Crystal record: Y2Fe17C2 (C2/m)

The starting structure is Materials Project mp-1216161.

VASP relaxed the atoms and the lattice in PBE, with PBE PAW potentials (C, Fe_pv, Y_sv), a 520 eV cutoff, Gaussian smearing of 0.1 eV and 4×4×4 k-points along the computed cell's own vectors. The spins are collinear and spin–orbit coupling is left out, so no moment has an orbital part. An atom's moment is the part within a sphere round it, so the atoms' moments needn't add up to the cell's. In a test, such moments on V to Ni lay typically 0.2 to 0.4 μB from measured ordered moments.

Computing times, on virtual CPUs of a shared server
Method | k-points | Work | Runs | Total CPU time
PBE (VASP) | 4×4×4 | 1 cell of 21 atoms, relaxed | 2 | 1.7 h
A total includes any relaxation, mostly from another method's geometry, and further runs for band edges, spin states, other properties or references, whose cells and meshes can differ.

The PBE formation energy is against the pure elements, each relaxed by the same method, and has no fitted corrections. In a test on known compounds, such values lay typically 0.05 eV per atom from measured enthalpies, and over 0.18 in one case of ten. It doesn't show whether the crystal is stable against other compounds.

Property | Method and value
Net spin moment of the 21-atom cell | PBE gives 35.57 μB
Formation energy | PBE gives −0.065 eV/atom
Volume | PBE gives 12.57 Å³ per atom

In PBE the state given has parallel spins, and no gap or one of under 0.1 eV. Its spins started with sizes of 3 μB on Fe. The crystal was relaxed from a start with parallel spins. No other order was tried, so the true one is left open. The relaxation kept the symmetry of the atoms and their starting spins. Any distortions of under 0.02 Å were then averaged out.

The crystal is monoclinic (C2/m). Its 21-atom cell in extended XYZ format, in Å:
21
Lattice="4.815 -4.2818 -0.0083 4.815 4.2818 -0.0083 -0.9647 0 6.4027" pbc="T T T"
C 1.925 2.141 3.197
C 1.925 -2.141 3.197
Fe 0.054 0 5.785
Fe 8.611 0 0.601
Fe 5.485 0 5.463
Fe 3.538 2.176 2.179
Fe 3.538 -2.176 2.179
Fe 3.18 0 0.923
Fe 5.127 -2.176 4.207
Fe 5.127 2.176 4.207
Fe 4.815 1.839 -0.008
Fe 1.106 1.214 1.823
Fe 7.559 1.214 4.563
Fe 7.559 -1.214 4.563
Fe 1.106 -1.214 1.823
Fe 4.815 -1.839 -0.008
Fe -0.482 0 3.201
Fe 2.407 -2.141 -0.004
Fe 2.407 2.141 -0.004
Y 2.7 0 4.244
Y 5.965 0 2.142

Spin moments in μB, in the same order of atoms:
PBE: −0.13 −0.13 2.61 2.61 2.55 2.08 2.08 2.55 2.08 2.08 2.39 1.70 1.70 1.70 1.70 2.39 2.50 2.31 2.31 −0.32 −0.32